HfNb3C2P2 (P3m1)

HfNb3C2P2 was modelled from TiNb3C2P2 (P3m1) by replacing Ti by Hf.

How was it computed?
We optimised the atoms and lattice with plane-wave r2SCAN in our DFT code, keeping the symmetry. We then ran RPA@r2SCAN (VASP) on the result. For comparison we relaxed it with PBEsol (our DFT code).

Computing times, on virtual CPUs of a shared AMD EPYC server
Method | k-points | One run
r2SCAN (our DFT code) | 13×13×3 | 69 s on 1 CPU
r2SCAN (VASP) | 13×13×3 | not given
PBEsol (our DFT code) | 13×13×3 | 49 s on 1 CPU
r2SCAN+rVV10+SOC (our DFT code) | 13×13×3 | 1.9 min on 2 CPUs
HSE06 (our DFT code) | 11×11×3 | 73 s on 6 CPUs
HSE12s+SOC (our DFT code) | 11×11×3 | 4.6 min on 16 CPUs
RPA@r2SCAN (VASP) | n/a | not given
One run is the wall time to compute the 8-atom cell from scratch, at fixed geometry with those k-points, plus any analysis of its bands, orbitals and charges, which differs between methods. The RPA's time for a cell covers about twenty starts of its program, on the primitive cell and several k-meshes, which count as one run.

The formation energy's elemental references include diamond-cubic C and orthorhombic P. The RPA's numerical error is about 5 meV per atom in a crystal with a clear gap and 15 in one without, or at times three times that, so it doesn't resolve smaller differences. The density of states is a broadened average over interpolated bands, and can be 20% or more from the value at the Fermi level itself.

Where are the atoms?
The crystal is trigonal (P3m1). Its primitive cell in JSON:
{"lattice_angstrom": [[3.3246, 0.0, 0.0], [-1.6623, 2.8792, 0.0], [0.0, 0.0, 11.6722]], "species": ["C", "C", "P", "P", "Hf", "Nb", "Nb", "Nb"], "fractional": [[0.6667, 0.3333, 0.4017], [0.6667, 0.3333, 0.8965], [0.0, 0.0, 0.648], [0.3333, 0.6667, 0.1566], [0.0, 0.0, 0.0005], [0.0, 0.0, 0.3029], [0.3333, 0.6667, 0.499], [0.3333, 0.6667, 0.7933]]}

What does the calculation predict?
Method | Formation energy (eV/atom) | Volume per atom (Å³) | Density of states at E_F (states/eV per atom)
r2SCAN | −1.021 | 13.97 | 0.24
PBEsol | −0.986 | 13.63 | 0.24
RPA@r2SCAN | −0.977 | n/a | n/a

It has no band gap in r2SCAN, and the states at the Fermi level are mainly Nb d. It has none in HSE06 or HSE12s+SOC either.

What is known of its stability?
At 0 K, the machine-learned potential MACE-MPA-0 finds no imaginary vibration in a supercell of 32 atoms.